Relaxed structures from a DFT study of Gd on Sn's site in SnO (P4/nmm)

They can include metastable forms and reference structures, such as a clean host or a free molecule. Learned potentials proposed many of the starting structures, and made any amorphous part.

A periodic cell (GdO24Sn23, charge +1), relaxed in r2SCAN+rVV10:
48
Lattice="7.5891 -3.7946 4.7668 3.7946 7.5891 -4.7668 -3.7946 7.5891 4.7668" pbc="T T T"
Sn 2.867 2.85 -1.18
Sn 2.909 6.716 -1.094
Sn 6.577 6.711 -1.085
Sn 2.892 10.376 -1.083
O 2.884 4.794 -0.073
O 6.61 4.792 -0.055
O 0.988 6.675 -0.078
O 0.957 10.4 -0.061
O 4.752 2.849 -0.02
O 0.984 2.894 0.01
O 8.517 2.864 0.005
O 10.403 4.767 0.013
O 0.949 14.188 0.009
O 4.74 6.675 0.131
O 2.866 8.547 0.13
O 6.621 8.542 0.136
O 4.741 10.42 0.122
Sn 4.782 0.948 1.125
Gd 0.96 0.954 1.137
Sn 0.975 4.796 1.101
Sn 8.499 4.769 1.121
Sn 0.947 12.288 1.113
Sn 4.738 4.726 1.153
Sn 0.912 8.53 1.161
Sn 4.744 8.549 1.32
Sn 6.651 -0.927 3.595
Sn 6.632 2.85 3.552
Sn -0.931 6.628 3.592
Sn 2.851 6.636 3.589
Sn 6.602 6.617 3.596
Sn 2.845 10.434 3.585
Sn 6.618 10.425 3.623
Sn 2.787 2.782 3.681
O 4.709 -0.905 4.697
O 6.668 0.975 4.739
O 4.707 2.811 4.702
O -0.928 4.698 4.723
O 2.824 4.694 4.708
O 6.614 4.717 4.749
O 0.964 6.63 4.743
O 2.862 8.539 4.749
O 4.719 6.621 4.785
O -0.908 8.531 4.76
O 6.626 8.513 4.755
Sn 4.78 0.955 5.911
Sn 4.724 4.715 5.893
Sn 0.956 4.765 5.921
Sn 4.738 8.537 5.912

A periodic cell (GdO24Sn23, charge -1), relaxed in r2SCAN+rVV10:
48
Lattice="7.5891 -3.7946 4.7668 3.7946 7.5891 -4.7668 -3.7946 7.5891 4.7668" pbc="T T T"
Sn 2.864 2.886 -1.167
Sn 6.562 6.692 -1.154
Sn 2.917 10.383 -1.166
Sn 2.911 6.704 -1.147
O 0.957 10.413 -0.063
O 8.526 2.849 0.019
O 0.958 2.914 -0.023
O 4.754 2.851 0.012
O 2.885 4.77 0.004
O 6.632 4.761 0.005
O 10.391 4.753 -0.032
O 0.969 6.677 -0.048
O 0.942 14.155 -0.036
O 4.745 6.647 0.108
O 6.647 8.535 0.074
O 2.856 8.55 0.083
O 4.759 10.44 0.088
Gd 0.954 0.943 1.06
Sn 4.756 0.949 1.145
Sn 0.957 4.792 1.124
Sn 8.517 4.772 1.142
Sn 0.966 12.286 1.13
Sn 4.743 4.731 1.207
Sn 0.933 8.545 1.153
Sn 4.756 8.547 1.248
Sn 6.617 -0.92 3.57
Sn 2.792 2.785 3.614
Sn 6.614 2.86 3.578
Sn -0.922 6.596 3.581
Sn 2.853 6.627 3.615
Sn 6.598 6.633 3.602
Sn 2.839 10.448 3.615
Sn 6.599 10.397 3.594
O 4.725 -0.919 4.715
O 6.634 0.974 4.74
O 2.849 4.726 4.741
O -0.895 8.529 4.719
O 4.727 2.832 4.75
O -0.909 4.719 4.767
O 6.623 4.74 4.762
O 0.968 6.63 4.764
O 4.725 6.636 4.803
O 2.855 8.544 4.767
O 6.604 8.516 4.784
Sn 4.763 0.932 5.937
Sn 4.714 4.718 5.923
Sn 0.959 4.757 5.959
Sn 4.739 8.554 5.955

A periodic cell (GdO24Sn23, atomic moments summing to 0.5 μB), relaxed in r2SCAN+rVV10:
48
Lattice="7.5891 -3.7946 4.7668 3.7946 7.5891 -4.7668 -3.7946 7.5891 4.7668" pbc="T T T"
Sn 2.859 2.871 -1.169
Sn 2.915 6.715 -1.132
Sn 6.559 6.711 -1.131
Sn 2.907 10.377 -1.135
O 0.978 6.68 -0.068
O 0.952 10.404 -0.068
O 0.96 2.913 -0.009
O 4.75 2.852 -0.008
O 8.516 2.855 0.013
O 2.879 4.783 -0.035
O 6.613 4.78 -0.032
O 10.379 4.764 -0.017
O 0.932 14.165 -0.018
O 4.738 6.656 0.118
O 6.625 8.543 0.101
O 2.854 8.551 0.101
O 4.743 10.44 0.102
Gd 0.942 0.949 1.095
Sn 4.769 0.949 1.127
Sn 0.962 4.8 1.11
Sn 8.497 4.775 1.121
Sn 0.92 8.538 1.15
Sn 0.951 12.283 1.117
Sn 4.736 4.73 1.179
Sn 4.743 8.553 1.264
Sn 6.623 -0.921 3.583
Sn 2.776 2.782 3.633
Sn 6.618 2.854 3.57
Sn -0.933 6.612 3.592
Sn 2.847 6.627 3.603
Sn 6.597 6.626 3.6
Sn 2.84 10.444 3.6
Sn 6.599 10.415 3.604
O 4.708 -0.902 4.706
O 6.647 0.978 4.74
O 4.707 2.82 4.718
O -0.926 4.71 4.745
O 2.83 4.709 4.724
O -0.905 8.531 4.742
O 2.855 8.54 4.749
O 6.612 4.727 4.752
O 0.962 6.63 4.752
O 4.717 6.627 4.79
O 6.608 8.515 4.763
Sn 4.761 0.949 5.918
Sn 4.712 4.714 5.896
Sn 0.952 4.762 5.939
Sn 4.731 8.543 5.927

A periodic cell (GdO50Sn49, charge +1), relaxed in r2SCAN+rVV10:
100
Lattice="0 -11.3837 4.7668 -7.5891 3.7946 9.5336 -11.3837 3.7946 -4.7668" pbc="T T T"
Sn -12.327 -0.944 -1.17
Sn -8.524 -0.947 -1.169
Sn -12.28 2.9 -1.06
Sn -8.58 2.912 -1.057
O -10.427 -4.714 0.031
O -12.328 -2.836 -0.001
O -8.528 -2.838 0.002
O -4.752 -2.837 0.036
O -10.424 -0.943 -0.022
O -6.654 -0.94 0.031
O -2.864 -0.946 0.01
O -12.304 0.99 -0.029
O -8.546 0.993 -0.036
O -4.764 0.969 -0.004
O -14.202 2.861 -0.034
O -10.428 2.867 0.143
Sn -10.428 -2.81 1.147
Sn -6.652 0.969 1.147
Gd -10.431 -6.641 1.153
Sn -6.598 -6.644 1.159
Sn -6.649 -2.844 1.175
Sn -2.845 -2.842 1.165
Sn -10.426 0.922 1.175
Sn -14.213 0.957 1.154
Sn -2.886 0.957 1.154
Sn -14.269 4.734 1.182
Sn -4.736 -8.519 3.603
Sn -0.956 -8.529 3.627
Sn -4.724 -4.732 3.618
Sn -4.759 -0.954 3.615
Sn -12.33 -0.947 3.614
Sn -8.539 -0.947 3.611
Sn -16.111 2.827 3.63
Sn -12.328 2.846 3.646
Sn -8.539 2.853 3.641
Sn -12.279 -4.804 3.716
Sn -8.583 -4.794 3.716
O -6.665 -8.5 4.739
O -14.198 -4.777 4.739
O -6.66 -4.756 4.739
O -12.311 -2.889 4.74
O -8.559 -2.885 4.747
O -0.978 -10.432 4.806
O -2.847 -8.529 4.772
O -4.716 -6.622 4.774
O -2.819 -4.729 4.785
O -4.737 -2.843 4.792
O -14.206 -0.967 4.794
O -6.659 -0.965 4.784
O -10.435 -0.947 4.765
O -16.11 0.935 4.791
O -12.329 0.947 4.784
O -8.538 0.949 4.775
O -4.761 0.936 4.767
O -14.223 2.844 4.799
O -10.432 2.845 4.798
O -6.64 2.844 4.781
O -16.118 4.728 4.774
O -12.333 4.734 4.811
O -18.02 6.608 4.804
O -12.319 -6.65 4.923
O -8.545 -6.633 4.923
O -10.434 -4.768 4.916
Sn -2.827 -6.635 5.928
Sn -14.216 -2.866 5.915
Sn -6.645 -2.853 5.923
Sn -14.217 0.94 5.948
Sn -10.433 0.945 5.933
Sn -6.651 0.943 5.932
Sn -18.019 4.703 5.92
Sn -14.23 4.74 5.941
Sn -6.596 -6.632 5.954
Sn -10.434 -2.817 5.951
Sn -10.43 -6.643 6.104
Sn -4.751 -8.548 8.377
Sn -16.108 -4.759 8.404
Sn -12.319 -4.761 8.406
Sn -8.532 -4.757 8.411
Sn -4.726 -4.75 8.402
Sn -8.541 -0.959 8.393
Sn -16.104 -0.94 8.402
Sn -12.328 -0.937 8.398
Sn -12.347 2.843 8.395
Sn -8.551 2.833 8.41
O -4.725 -6.66 9.546
O -14.215 -4.753 9.55
O -6.625 -4.752 9.548
O -12.319 -2.85 9.533
O -6.634 -0.966 9.535
O -8.541 0.939 9.548
O -8.533 -6.643 9.575
O -10.431 -4.753 9.564
O -8.536 -2.855 9.55
O -16.089 -2.849 9.574
O -14.218 -0.945 9.555
O -10.438 -0.942 9.557
Sn -10.432 -6.644 10.725
Sn -6.627 -6.649 10.709
Sn -6.633 -2.856 10.699
Sn -10.429 -2.848 10.699

A periodic cell (GdO24Sn23, net moment 1 μB), relaxed in HSE06:
48
Lattice="7.5891 -3.7946 4.7668 3.7946 7.5891 -4.7668 -3.7946 7.5891 4.7668" pbc="T T T"
Sn 2.862 2.867 -1.163
Sn 2.902 6.711 -1.107
Sn 6.561 6.707 -1.114
Sn 2.901 10.383 -1.115
O 0.971 6.682 -0.064
O 0.947 10.405 -0.069
O 4.751 2.849 -0.007
O 0.967 2.922 -0.012
O 8.512 2.853 0.015
O 2.881 4.778 -0.039
O 6.616 4.777 -0.037
O 10.366 4.766 -0.014
O 0.938 14.157 -0.017
O 4.735 6.659 0.109
O 6.625 8.544 0.097
O 2.854 8.554 0.099
O 4.744 10.437 0.099
Gd 0.95 0.948 1.073
Sn 4.773 0.948 1.122
Sn 0.964 4.803 1.089
Sn 8.488 4.777 1.112
Sn 0.917 8.541 1.129
Sn 0.951 12.281 1.094
Sn 4.738 4.733 1.154
Sn 4.742 8.548 1.256
Sn 6.625 -0.915 3.604
Sn 6.618 2.856 3.578
Sn -0.932 6.617 3.607
Sn 2.85 6.624 3.607
Sn 6.597 6.622 3.608
Sn 2.836 10.44 3.613
Sn 6.606 10.41 3.634
Sn 2.779 2.79 3.651
O 4.708 -0.897 4.71
O 6.643 0.986 4.742
O 4.709 2.822 4.72
O -0.921 4.714 4.744
O 2.835 4.713 4.727
O -0.886 8.533 4.743
O 6.601 4.726 4.752
O 0.969 6.631 4.75
O 4.716 6.619 4.791
O 2.853 8.536 4.752
O 6.603 8.505 4.762
Sn 4.76 0.953 5.912
Sn 4.709 4.711 5.899
Sn 0.952 4.761 5.92
Sn 4.734 8.538 5.913

A periodic cell (GdO24Sn23, charge +1), relaxed in DD-RSH-CAM:
48
Lattice="7.5891 -3.7946 4.7668 3.7946 7.5891 -4.7668 -3.7946 7.5891 4.7668" pbc="T T T"
Sn 2.873 2.849 -1.144
Sn 2.908 6.712 -1.065
Sn 6.584 6.712 -1.051
Sn 2.89 10.38 -1.054
O 2.891 4.804 -0.075
O 6.612 4.802 -0.056
O 0.998 6.676 -0.077
O 0.963 10.4 -0.062
O 0.988 2.915 0.005
O 4.758 2.854 -0.017
O 8.513 2.862 0.009
O 10.381 4.77 0.012
O 0.948 14.167 0.009
O 4.741 6.675 0.121
O 2.863 8.548 0.117
O 6.617 8.544 0.132
O 4.741 10.418 0.114
Sn 4.787 0.946 1.094
Gd 0.961 0.954 1.117
Sn 4.742 4.732 1.118
Sn 0.977 4.798 1.069
Sn 8.496 4.77 1.092
Sn 0.915 8.531 1.127
Sn 0.947 12.286 1.084
Sn 4.738 8.548 1.28
Sn 6.644 -0.922 3.632
Sn 6.631 2.849 3.585
Sn -0.928 6.627 3.629
Sn 2.848 6.629 3.62
Sn 6.604 6.618 3.627
Sn 2.845 10.433 3.619
Sn 2.79 2.785 3.715
Sn 6.615 10.423 3.659
O 4.7 -0.896 4.704
O 6.664 0.982 4.744
O 4.7 2.809 4.702
O -0.925 4.687 4.721
O 2.824 4.685 4.71
O 6.613 4.716 4.747
O 0.969 6.622 4.746
O 2.86 8.536 4.746
O 4.716 6.617 4.782
O -0.885 8.53 4.761
O 6.62 8.509 4.758
Sn 4.773 0.962 5.883
Sn 4.727 4.718 5.862
Sn 0.956 4.756 5.888
Sn 4.732 8.531 5.88

A periodic cell (GdO24Sn23, net moment 1 μB), relaxed in DD-RSH-CAM:
48
Lattice="7.5891 -3.7946 4.7668 3.7946 7.5891 -4.7668 -3.7946 7.5891 4.7668" pbc="T T T"
Sn 2.863 2.868 -1.136
Sn 2.905 6.711 -1.102
Sn 6.567 6.712 -1.102
Sn 2.903 10.382 -1.105
O 0.979 6.679 -0.062
O 0.953 10.407 -0.065
O 0.965 2.931 -0.011
O 4.756 2.856 -0.008
O 8.512 2.85 0.014
O 2.883 4.787 -0.037
O 6.618 4.783 -0.037
O 10.359 4.764 -0.011
O 0.934 14.146 -0.014
O 4.738 6.659 0.099
O 6.626 8.545 0.093
O 2.852 8.552 0.089
O 4.743 10.438 0.092
Sn 4.772 0.948 1.095
Gd 0.947 0.951 1.078
Sn 4.74 4.737 1.136
Sn 0.963 4.801 1.078
Sn 8.489 4.775 1.093
Sn 0.922 8.54 1.115
Sn 0.951 12.281 1.087
Sn 4.741 8.549 1.227
Sn 6.62 -0.919 3.623
Sn 6.615 2.855 3.603
Sn -0.932 6.613 3.627
Sn 2.845 6.621 3.635
Sn 6.599 6.624 3.63
Sn 2.84 10.441 3.632
Sn 6.602 10.413 3.645
Sn 2.78 2.789 3.666
O 4.705 -0.896 4.715
O 6.642 0.984 4.743
O 4.705 2.823 4.722
O -0.923 4.706 4.745
O 2.83 4.707 4.728
O -0.882 8.531 4.745
O 6.609 4.728 4.751
O 0.966 6.623 4.753
O 4.715 6.622 4.785
O 2.852 8.537 4.751
O 6.603 8.509 4.763
Sn 4.757 0.955 5.89
Sn 4.711 4.716 5.868
Sn 0.95 4.756 5.905
Sn 4.73 8.536 5.892

A periodic cell (GdO24Sn23, charge -1), relaxed in DD-RSH-CAM:
48
Lattice="7.5891 -3.7946 4.7668 3.7946 7.5891 -4.7668 -3.7946 7.5891 4.7668" pbc="T T T"
Sn 2.87 2.89 -1.13
Sn 2.908 6.702 -1.118
Sn 6.567 6.701 -1.132
Sn 2.919 10.386 -1.139
O 0.956 10.414 -0.058
O 8.524 2.84 0.022
O 0.959 2.938 -0.027
O 4.762 2.857 0.014
O 2.89 4.772 0.012
O 6.637 4.762 -0.001
O 10.364 4.751 -0.034
O 0.97 6.678 -0.04
O 0.942 14.13 -0.037
O 4.749 6.65 0.092
O 6.646 8.538 0.067
O 2.854 8.551 0.073
O 4.761 10.441 0.081
Gd 0.953 0.944 1.029
Sn 4.761 0.948 1.11
Sn 0.957 4.796 1.095
Sn 8.508 4.771 1.109
Sn 0.937 8.546 1.119
Sn 0.969 12.282 1.101
Sn 4.75 4.741 1.167
Sn 4.757 8.547 1.207
Sn 6.61 -0.919 3.607
Sn 2.789 2.787 3.639
Sn 6.609 2.858 3.617
Sn -0.918 6.593 3.619
Sn 2.85 6.617 3.648
Sn 6.601 6.632 3.637
Sn 2.842 10.445 3.65
Sn 6.599 10.394 3.629
O 4.724 -0.911 4.726
O 6.628 0.979 4.745
O 2.85 4.725 4.746
O -0.871 8.53 4.72
O 4.722 2.836 4.753
O -0.904 4.718 4.776
O 6.62 4.74 4.762
O 0.974 6.622 4.769
O 4.723 6.63 4.796
O 2.851 8.539 4.765
O 6.599 8.509 4.785
Sn 4.756 0.939 5.907
Sn 4.708 4.718 5.891
Sn 0.959 4.752 5.929
Sn 4.737 8.545 5.917

A periodic cell (GdO24Sn23, charge +1), relaxed in HSE06:
48
Lattice="7.5891 -3.7946 4.7668 3.7946 7.5891 -4.7668 -3.7946 7.5891 4.7668" pbc="T T T"
Sn 2.869 2.848 -1.17
Sn 2.907 6.715 -1.09
Sn 6.581 6.71 -1.078
Sn 2.891 10.379 -1.08
O 2.883 4.797 -0.078
O 6.61 4.797 -0.053
O 0.994 6.675 -0.076
O 0.962 10.403 -0.061
O 4.75 2.846 -0.018
O 0.984 2.891 0.016
O 8.519 2.867 0.009
O 10.404 4.77 0.021
O 0.949 14.19 0.017
O 4.739 6.672 0.122
O 2.863 8.55 0.12
O 6.62 8.542 0.132
O 4.741 10.421 0.115
Sn 4.783 0.946 1.125
Gd 0.96 0.952 1.094
Sn 4.736 4.726 1.141
Sn 0.978 4.795 1.096
Sn 8.498 4.77 1.119
Sn 0.914 8.532 1.146
Sn 0.948 12.29 1.111
Sn 4.739 8.547 1.299
Sn 6.645 -0.923 3.604
Sn 6.634 2.848 3.565
Sn -0.93 6.628 3.603
Sn 2.851 6.632 3.601
Sn 6.607 6.619 3.605
Sn 2.845 10.434 3.601
Sn 6.618 10.426 3.634
Sn 2.788 2.783 3.685
O 4.706 -0.902 4.702
O 6.668 0.975 4.746
O 4.703 2.808 4.702
O -0.93 4.694 4.721
O 2.825 4.689 4.71
O 6.612 4.717 4.747
O 0.965 6.629 4.745
O 4.721 6.62 4.785
O -0.909 8.53 4.77
O 2.861 8.537 4.751
O 6.627 8.515 4.757
Sn 4.777 0.957 5.908
Sn 4.726 4.716 5.885
Sn 0.954 4.762 5.91
Sn 4.737 8.536 5.903

A periodic cell (GdO24Sn23, atomic moments summing to 0.5 μB), relaxed in HSE06:
48
Lattice="7.5891 -3.7946 4.7668 3.7946 7.5891 -4.7668 -3.7946 7.5891 4.7668" pbc="T T T"
Sn 2.86 2.868 -1.165
Sn 2.902 6.709 -1.126
Sn 6.565 6.707 -1.126
Sn 2.901 10.384 -1.131
O 0.975 6.677 -0.059
O 0.951 10.409 -0.063
O 4.749 2.85 -0.007
O 0.963 2.906 -0.001
O 8.518 2.855 0.014
O 2.876 4.779 -0.037
O 6.618 4.779 -0.032
O 10.384 4.764 -0.004
O 0.936 14.171 -0.007
O 4.735 6.658 0.099
O 6.624 8.543 0.09
O 2.854 8.552 0.088
O 4.742 10.437 0.091
Gd 0.947 0.95 1.054
Sn 4.765 0.948 1.126
Sn 0.963 4.795 1.105
Sn 8.495 4.775 1.12
Sn 0.922 8.54 1.137
Sn 0.951 12.287 1.112
Sn 4.737 4.734 1.16
Sn 4.74 8.548 1.252
Sn 6.622 -0.919 3.596
Sn 2.78 2.789 3.64
Sn 6.618 2.853 3.58
Sn -0.933 6.615 3.6
Sn 2.847 6.626 3.612
Sn 6.601 6.626 3.607
Sn 2.839 10.441 3.611
Sn 6.605 10.414 3.618
O 4.71 -0.902 4.712
O 6.646 0.978 4.745
O 4.709 2.822 4.723
O -0.927 4.713 4.745
O 2.832 4.712 4.728
O 6.609 4.728 4.753
O 0.962 6.63 4.753
O 4.719 6.625 4.79
O -0.906 8.532 4.752
O 2.852 8.539 4.757
O 6.609 8.514 4.763
Sn 4.758 0.95 5.912
Sn 4.711 4.715 5.894
Sn 0.949 4.759 5.926
Sn 4.735 8.542 5.917

A periodic cell (GdO24Sn23, charge -1), relaxed in HSE06:
48
Lattice="7.5891 -3.7946 4.7668 3.7946 7.5891 -4.7668 -3.7946 7.5891 4.7668" pbc="T T T"
Sn 2.868 2.89 -1.162
Sn 6.565 6.693 -1.154
Sn 2.914 10.39 -1.161
Sn 2.904 6.7 -1.143
O 0.955 10.417 -0.056
O 8.529 2.846 0.019
O 0.961 2.914 -0.018
O 4.754 2.853 0.014
O 2.883 4.767 0.01
O 6.635 4.759 0.004
O 10.39 4.751 -0.024
O 0.968 6.674 -0.038
O 0.944 14.155 -0.028
O 4.744 6.649 0.092
O 6.644 8.535 0.063
O 2.857 8.552 0.071
O 4.759 10.44 0.079
Gd 0.954 0.944 1.008
Sn 4.755 0.949 1.14
Sn 0.957 4.789 1.125
Sn 8.513 4.77 1.137
Sn 0.938 8.546 1.14
Sn 0.968 12.288 1.129
Sn 4.746 4.738 1.194
Sn 4.755 8.546 1.233
Sn 6.614 -0.921 3.583
Sn 2.79 2.788 3.615
Sn 6.612 2.857 3.596
Sn -0.921 6.595 3.594
Sn 2.852 6.623 3.626
Sn 6.603 6.635 3.614
Sn 2.84 10.446 3.628
Sn 6.603 10.397 3.602
O 4.727 -0.92 4.721
O 6.635 0.972 4.745
O 2.851 4.727 4.744
O -0.894 8.532 4.725
O 4.724 2.834 4.753
O -0.91 4.724 4.776
O 6.62 4.74 4.765
O 0.969 6.63 4.768
O 4.726 6.633 4.801
O 2.852 8.542 4.77
O 6.606 8.517 4.784
Sn 4.758 0.933 5.926
Sn 4.709 4.718 5.918
Sn 0.958 4.754 5.949
Sn 4.742 8.551 5.941

A periodic cell (GdO24Sn23, charge +1), relaxed in DD-RSH-CAM:
48
Lattice="7.5891 -3.7946 4.7668 3.7946 7.5891 -4.7668 -3.7946 7.5891 4.7668" pbc="T T T"
Sn 2.888 2.855 -1.166
Sn 2.887 6.709 -1.08
Sn 6.584 6.704 -1.079
Sn 2.883 10.37 -1.069
O 2.881 4.791 -0.087
O 6.622 4.796 -0.063
O 0.984 6.669 -0.056
O 4.758 2.847 -0.007
O 0.986 2.889 -0.021
O 8.517 2.856 0.006
O 10.416 4.768 0.024
O 0.97 10.413 -0.049
O 0.96 14.208 0.024
O 4.73 6.661 0.097
O 2.849 8.54 0.123
O 6.624 8.542 0.111
O 4.738 10.42 0.095
Sn 4.781 0.948 1.125
Gd 0.972 0.969 1.059
Sn 4.738 4.729 1.119
Sn 0.973 4.778 1.076
Sn 8.503 4.761 1.103
Sn 0.91 8.533 1.14
Sn 0.961 12.301 1.106
Sn 4.738 8.536 1.266
Sn 6.632 -0.924 3.611
Sn 6.632 2.855 3.587
Sn -0.919 6.63 3.623
Sn 2.843 6.632 3.625
Sn 6.622 6.633 3.629
Sn 2.841 10.428 3.617
Sn 2.795 2.793 3.695
Sn 6.622 10.416 3.658
O 4.697 -0.912 4.705
O 6.667 0.978 4.743
O 4.698 2.813 4.719
O -0.932 4.689 4.709
O 2.82 4.688 4.732
O 6.618 4.728 4.748
O 0.964 6.63 4.766
O 4.723 6.628 4.772
O -0.896 8.544 4.77
O 2.849 8.537 4.762
O 6.631 8.518 4.793
Sn 4.771 0.953 5.892
Sn 0.941 4.749 5.899
Sn 4.729 4.729 5.87
Sn 4.726 8.53 5.897

A periodic cell (GdO24Sn23, atomic moments summing to 0.5 μB), relaxed in DD-RSH-CAM:
48
Lattice="7.5891 -3.7946 4.7668 3.7946 7.5891 -4.7668 -3.7946 7.5891 4.7668" pbc="T T T"
Sn 2.872 2.877 -1.15
Sn 2.878 6.688 -1.105
Sn 6.573 6.695 -1.135
Sn 2.897 10.377 -1.126
O 8.512 2.837 0.016
O 0.958 2.909 -0.03
O 4.759 2.851 -0.001
O 2.869 4.765 -0.011
O 6.631 4.773 -0.048
O 10.386 4.759 -0.015
O 0.96 6.667 -0.022
O 6.627 8.544 0.043
O 0.964 10.421 -0.048
O 0.947 14.183 -0.004
O 4.731 6.642 0.07
O 2.847 8.539 0.086
O 4.747 10.438 0.058
Gd 0.952 0.964 1.011
Sn 4.763 0.955 1.127
Sn 4.747 4.734 1.14
Sn 0.949 4.776 1.103
Sn 8.498 4.763 1.101
Sn 0.922 8.544 1.132
Sn 0.969 12.297 1.11
Sn 4.749 8.541 1.206
Sn 6.607 -0.916 3.607
Sn 2.793 2.806 3.634
Sn 6.618 2.859 3.61
Sn -0.923 6.621 3.622
Sn 2.84 6.635 3.634
Sn 6.617 6.643 3.634
Sn 2.837 10.432 3.625
Sn 6.604 10.399 3.642
O 4.7 -0.911 4.72
O 4.701 2.832 4.737
O -0.923 4.707 4.733
O 2.83 4.718 4.732
O 6.639 0.982 4.755
O 6.615 4.741 4.754
O 0.961 6.635 4.776
O 4.72 6.638 4.777
O -0.894 8.549 4.756
O 2.84 8.541 4.771
O 6.614 8.515 4.807
Sn 4.74 0.95 5.893
Sn 0.944 4.745 5.906
Sn 4.711 4.73 5.875
Sn 4.723 8.533 5.916

A periodic cell (GdO24Sn23, charge -1), relaxed in DD-RSH-CAM:
48
Lattice="7.5891 -3.7946 4.7668 3.7946 7.5891 -4.7668 -3.7946 7.5891 4.7668" pbc="T T T"
Sn 6.568 6.685 -1.162
Sn 2.913 10.389 -1.16
Sn 2.872 2.902 -1.136
Sn 2.883 6.679 -1.119
O 8.525 2.83 0.026
O 0.953 2.918 -0.033
O 4.762 2.853 0.016
O 10.39 4.747 -0.034
O 6.64 4.75 -0.014
O 0.951 6.665 -0.001
O 6.642 8.535 0.023
O 0.966 10.431 -0.046
O 4.764 10.439 0.045
O 0.957 14.158 -0.036
O 2.877 4.758 0.054
O 4.739 6.635 0.069
O 2.85 8.54 0.062
Gd 0.957 0.951 0.961
Sn 4.754 0.957 1.139
Sn 0.943 4.774 1.129
Sn 8.513 4.763 1.115
Sn 0.939 8.553 1.131
Sn 0.985 12.298 1.124
Sn 4.758 4.737 1.177
Sn 4.76 8.541 1.188
Sn 6.603 -0.918 3.596
Sn 2.799 2.798 3.604
Sn 6.612 2.857 3.627
Sn -0.907 6.6 3.616
Sn 2.851 6.637 3.644
Sn 6.615 6.651 3.643
Sn 2.84 10.437 3.641
Sn 6.601 10.384 3.627
O 4.716 -0.929 4.72
O 2.854 4.737 4.727
O -0.882 8.549 4.734
O 6.627 0.973 4.763
O 4.717 2.838 4.761
O -0.899 4.722 4.775
O 6.626 4.748 4.765
O 0.973 6.637 4.785
O 4.729 6.646 4.799
O 2.841 8.545 4.782
O 6.609 8.518 4.826
Sn 4.738 0.93 5.906
Sn 0.964 4.742 5.924
Sn 4.705 4.725 5.895
Sn 4.731 8.545 5.942
